Relaxed structures: LaYSeS

In LaYSeS, every S atom was replaced by P or Te. Each began in the structure of LaYSeS, and the atoms and the lattice relaxed within its symmetry.

LaYSeS (R3m), relaxed in vdW-DF3-opt2 (Quantum ESPRESSO):
{"group": "R3m", "cell": {"a": 4.047, "c": 20.477}, "sites": [["La", "3a", 0, 0, 0.0001], ["S", "3a", 0, 0, 0.7503], ["Se", "3a", 0, 0, 0.2368], ["Y", "3a", 0, 0, 0.4857]]}

LaYSeS (R3m), relaxed in LDA (Quantum ESPRESSO):
{"group": "R3m", "cell": {"a": 3.988, "c": 20.165}, "sites": [["La", "3a", 0, 0, 0.0004], ["S", "3a", 0, 0, 0.2499], ["Se", "3a", 0, 0, 0.763], ["Y", "3a", 0, 0, 0.5137]]}

LaYSeS (R3m), relaxed in MS2 (GPAW):
{"group": "R3m", "cell": {"a": 4.054, "c": 20.511}, "sites": [["La", "3a", 0, 0, 0.0001], ["S", "3a", 0, 0, 0.2495], ["Se", "3a", 0, 0, 0.7633], ["Y", "3a", 0, 0, 0.5142]]}

LaYSeP (R3m), relaxed in PBEsol (our DFT code):
{"group": "R3m", "cell": {"a": 4.094, "c": 20.427}, "sites": [["La", "3a", 0, 0, 0.0011], ["P", "3a", 0, 0, 0.2515], ["Se", "3a", 0, 0, 0.762], ["Y", "3a", 0, 0, 0.5124]]}

LaYSeP (R3m), relaxed in HSE12s (our DFT code):
{"group": "R3m", "cell": {"a": 4.128, "c": 20.726}, "sites": [["La", "3a", 0, 0, 0.9996], ["P", "3a", 0, 0, 0.7488], ["Se", "3a", 0, 0, 0.2377], ["Y", "3a", 0, 0, 0.4867]]}

LaYSeP (R3m), relaxed in HSE06 (our DFT code):
{"group": "R3m", "cell": {"a": 4.126, "c": 20.722}, "sites": [["La", "3a", 0, 0, 0.9997], ["P", "3a", 0, 0, 0.7487], ["Se", "3a", 0, 0, 0.2379], ["Y", "3a", 0, 0, 0.4867]]}

LaYSeP (R3m), relaxed in LDA (CP2K):
{"group": "R3m", "cell": {"a": 4.066, "c": 20.315}, "sites": [["La", "3a", 0, 0, 0.9988], ["P", "3a", 0, 0, 0.7492], ["Se", "3a", 0, 0, 0.2373], ["Y", "3a", 0, 0, 0.4876]]}

LaYSeTe (R3m), relaxed in PBEsol (our DFT code):
{"group": "R3m", "cell": {"a": 4.234, "c": 21.371}, "sites": [["La", "3a", 0, 0, 0.0166], ["Se", "3a", 0, 0, 0.763], ["Te", "3a", 0, 0, 0.2514], ["Y", "3a", 0, 0, 0.4962]]}

LaYSeTe (R3m), relaxed in vdW-DF3-opt2 (Quantum ESPRESSO):
{"group": "R3m", "cell": {"a": 4.269, "c": 21.5}, "sites": [["La", "3a", 0, 0, 0.9834], ["Se", "3a", 0, 0, 0.2367], ["Te", "3a", 0, 0, 0.7489], ["Y", "3a", 0, 0, 0.5038]]}

LaYSeTe (R3m), relaxed in LDA (Quantum ESPRESSO):
{"group": "R3m", "cell": {"a": 4.201, "c": 21.188}, "sites": [["La", "3a", 0, 0, 0.9837], ["Se", "3a", 0, 0, 0.2369], ["Te", "3a", 0, 0, 0.7488], ["Y", "3a", 0, 0, 0.5034]]}

LaYSeTe (R3m), relaxed in MS2 (GPAW):
{"group": "R3m", "cell": {"a": 4.265, "c": 21.526}, "sites": [["La", "3a", 0, 0, 0.9834], ["Se", "3a", 0, 0, 0.2368], ["Te", "3a", 0, 0, 0.7488], ["Y", "3a", 0, 0, 0.504]]}

LaYSeTe (R3m), relaxed in HSE12s (our DFT code):
{"group": "R3m", "cell": {"a": 4.283, "c": 21.569}, "sites": [["La", "3a", 0, 0, 0.0172], ["Se", "3a", 0, 0, 0.7636], ["Te", "3a", 0, 0, 0.2508], ["Y", "3a", 0, 0, 0.4955]]}

LaYSeTe (R3m), relaxed in HSE06 (our DFT code):
{"group": "R3m", "cell": {"a": 4.285, "c": 21.525}, "sites": [["La", "3a", 0, 0, 0.0175], ["Se", "3a", 0, 0, 0.7635], ["Te", "3a", 0, 0, 0.251], ["Y", "3a", 0, 0, 0.4952]]}
